Relaxed structures: WNbS2Te2

In a sheet of WNbS2Te2, every W atom was replaced by Ta or Re. Each began in the structure of WNbS2Te2, and the atoms and the in-plane lattice relaxed within its symmetry.

A sheet of TaNbS2Te2, relaxed in PBEsol (VASP):
6
Lattice="3.4667 0 0 0 6.0193 0 0 0 16.3899" pbc="T T F"
S 1.733 4.993 6.487
S 0 2.029 6.551
Ta 1.733 0.936 7.893
Nb 0 4.078 7.955
Te 0 2.002 9.833
Te 1.733 5.037 9.915

A sheet of ReNbS2Te2, relaxed in PBEsol (VASP):
6
Lattice="3.3416 0 0 0 5.7848 0 0 0 16.3617" pbc="T T F"
S 1.671 4.884 6.432
S 0 1.87 6.508
Nb 0 3.87 7.923
Re 1.671 0.941 7.971
Te 0 1.914 9.835
Te 1.671 4.852 9.885
